Relaxed structures: Ge3Si3N8

One point defect at a time was put into Ge3Si3N8: N vacancy (site 1 of 8); N vacancy (site 5 of 8); Si vacancy (site 1 of 3). The perfect cell has 28 atoms. Its lattice was held, and the atoms relaxed.

A neutral N vacancy (site 1 of 8) in Ge3Si3N8 (Pm), 28-atom cell, spin-polarized, relaxed in PBE (GPAW):
27
Lattice="0 -6.0525 0 7.9054 0 -0.0278 3.9287 3.0263 6.8644" pbc="T T T"
N 5.417 0 0.32
N 5.493 -3.026 0.378
Si 5.358 -4.538 1.257
Si 5.358 -1.515 1.257
Ge 2.26 -4.528 1.563
Ge 2.26 -1.524 1.563
N 1.301 -3.026 2.036
N 1.282 0 2.092
N 3.961 -4.544 2.312
N 6.802 -4.53 2.301
N 3.961 -1.508 2.312
N 6.802 -1.522 2.301
Si 7.559 0 2.728
Si 7.641 -3.026 2.758
Si 4.159 -1.503 4.053
Si 4.159 1.503 4.053
N 4.945 -3.026 4.497
N 7.911 -3.026 4.479
N 4.929 0 4.523
N 10.511 -1.511 4.811
N 10.511 1.511 4.811
Ge 9.598 -3.026 5.309
Ge 9.527 0 5.327
Ge 6.633 0 5.397
Ge 6.434 -3.026 5.611
N 6.51 -1.478 6.587
N 6.51 1.478 6.587

A neutral N vacancy (site 5 of 8) in Ge3Si3N8 (Pm), 28-atom cell, spin-polarized, relaxed in PBE (GPAW):
27
Lattice="0 -6.0525 0 7.9054 0 -0.0278 3.9287 3.0263 6.8644" pbc="T T T"
N 5.428 -3.005 0.251
N 5.428 -0.021 0.251
Si 5.317 -4.539 1.046
Si 5.354 -1.513 1.201
Ge 2.202 -4.539 1.68
Ge 2.202 -1.513 1.683
N 1.232 -3.043 2.127
N 1.232 0.017 2.127
N 3.98 -4.539 2.204
N 3.961 -1.513 2.296
N 6.764 -1.513 2.292
N 6.559 -4.539 2.48
Si 7.559 -2.988 2.86
Si 7.559 -0.038 2.86
Si 4.934 1.513 3.613
Si 4.156 -1.513 4.034
N 5 -3.036 4.475
N 7.882 -3.005 4.54
N 5 0.01 4.475
N 7.882 -0.022 4.54
N 10.518 -1.513 4.768
Ge 9.711 -3.188 5.177
Ge 9.711 0.162 5.177
Ge 6.454 -3.02 5.687
Ge 6.454 -0.006 5.687
N 6.327 -1.513 6.712
N 6.364 1.513 6.713

A neutral Si vacancy (site 1 of 3) in Ge3Si3N8 (Pm), 28-atom cell, spin-polarized, relaxed in PBE (GPAW):
27
Lattice="0 -6.0525 0 7.9054 0 -0.0278 3.9287 3.0263 6.8644" pbc="T T T"
N 5.477 -3.02 0.276
N 5.477 -0.007 0.276
Si 5.484 -4.539 1.199
Si 5.439 -1.513 1.211
Ge 2.275 -1.513 1.604
Ge 2.318 -4.539 1.723
N 1.356 -3.017 2.116
N 1.356 -0.009 2.116
N 4.087 -4.539 2.23
N 6.893 -4.539 2.241
N 4.025 -1.513 2.282
N 6.857 -1.513 2.255
Si 7.656 -3.024 2.767
Si 7.656 -0.002 2.767
Si 4.111 -1.513 4.034
N 7.854 -3.011 4.496
N 7.854 -0.015 4.496
N 4.871 -2.945 4.597
N 4.871 -0.081 4.597
N 10.374 1.513 4.557
N 10.43 -1.513 4.717
Ge 9.57 -3.049 5.256
Ge 9.57 0.023 5.256
Ge 6.383 -3.018 5.626
Ge 6.383 -0.009 5.626
N 6.457 1.513 6.649
N 6.407 -1.513 6.71
